TmFeGe2O7 (C2/m)

The starting structure is Materials Project mp-19483.

Method
VASP relaxed the atoms and the lattice in PBE+U, with PBE PAW potentials (O, Fe_pv, Ge_d, Tm_3), a 520 eV cutoff, Gaussian smearing of 0.05 eV, U = 5.3 eV on Fe d and 4×4×4 k-points along the computed cell's own vectors. r2SCAN was run once at that geometry, with no U, from the same starting spins. The spins are collinear and spin–orbit coupling is left out, so no moment has an orbital part. An atom's moment is the part within a sphere round it, so the atoms' moments needn't add up to the cell's. In a test, such moments on V to Ni lay typically 0.2 to 0.4 μB from measured ordered moments. In a test, a search of spin orders like the one below ended with antiparallel spins for three in four known antiferromagnets, and with parallel ones for seven in eight ferromagnets.

Computing times, on virtual CPUs of a shared Intel Xeon server
Method | k-points | Work | Runs | Total CPU time
PBE+U (VASP) | 4×4×4 | 1 cell of 22 atoms, relaxed | 5 | 2.5 h
r2SCAN (VASP) | 4×4×4 | 1 cell of 22 atoms, fixed geometry | 1 | 63 min
A total includes any relaxation, mostly from another method's geometry, and further runs for band edges, spin states, other properties or references, whose cells and meshes can differ.

The 4f electrons of Tm are frozen in the core, as in Tm³⁺, so no computed moment includes theirs. By Hund's rules the free ion has 7 μB, from spin and orbit together, and a crystal's field can lower that. The PBE+U formation energy is against the pure elements, each relaxed by the same method but with no U on Fe. It includes the fitted corrections of Wang et al. (2021) that the Materials Project uses: −0.687 eV for each O and −2.256 eV for each Fe. In a test on known compounds, such values lay typically 0.05 eV per atom from measured enthalpies, and over 0.18 in one case of ten. It doesn't show whether the crystal is stable against other compounds.

Structure
The crystal is monoclinic (C2/m). Its 22-atom cell in JSON:
{"lattice_angstrom": [[5.3975, -4.3573, -0.0043], [5.3975, 4.3573, -0.0043], [-2.9431, 0.0, 5.9487]], "species": ["O", "O", "O", "O", "O", "O", "O", "O", "O", "O", "O", "O", "O", "O", "Fe", "Fe", "Ge", "Ge", "Ge", "Ge", "Tm", "Tm"], "fractional": [[0.9456, 0.2738, 0.3974], [0.7262, 0.0544, 0.6026], [0.0544, 0.7262, 0.6026], [0.2738, 0.9456, 0.3974], [0.3647, 0.3647, 0.4527], [0.6353, 0.6353, 0.5473], [0.1314, 0.1314, 0.0327], [0.8686, 0.8686, 0.9673], [0.2165, 0.5709, 0.1676], [0.4291, 0.7835, 0.8324], [0.5709, 0.2165, 0.1676], [0.7835, 0.4291, 0.8324], [0.3118, 0.3118, 0.8087], [0.6882, 0.6882, 0.1913], [0.6965, 0.3035, 0.5], [0.3035, 0.6965, 0.5], [0.7833, 0.7833, 0.4881], [0.2167, 0.2167, 0.5119], [0.6954, 0.6954, 0.9217], [0.3046, 0.3046, 0.0783], [0.7987, 0.2013, 0.0], [0.2013, 0.7987, 0.0]]}

Spin moments in μB, without the 4f electrons of Tm, in the same order of atoms:
PBE+U: 0.09 0.09 −0.09 −0.09 0.00 0.00 0.00 0.00 −0.08 −0.08 0.08 0.08 0.00 0.00 4.32 −4.32 0.00 0.00 0.00 0.00 0.02 −0.02
r2SCAN: 0.12 0.12 −0.12 −0.12 0.00 0.00 0.00 0.00 −0.10 −0.10 0.10 0.10 0.00 0.00 4.16 −4.16 0.00 0.00 0.00 0.00 0.01 −0.01

Results
Property | Method and value
Net spin moment of the 22-atom cell, without the 4f electrons of Tm | PBE+U gives 0.00 μB, r2SCAN gives 0.00 μB
Formation energy | PBE+U gives −2.495 eV/atom
Volume | PBE+U gives 12.71 Å³ per atom

In PBE+U the state given has antiparallel spins that cancel, and a gap at the computed k-points. Its spins started with sizes of 5 μB on Fe. The crystal was first relaxed from a start with parallel spins, and one other pattern of signs was then tried at that geometry. That lay 11 meV per atom of Fe below the first state, so it was relaxed in its turn and is the one given. The first had parallel spins, with a net moment of 10.00 μB for this cell. An order that wasn't tried may lie lower. The relaxation kept the symmetry of the atoms and their starting spins. Any distortions of under 0.02 Å were then averaged out.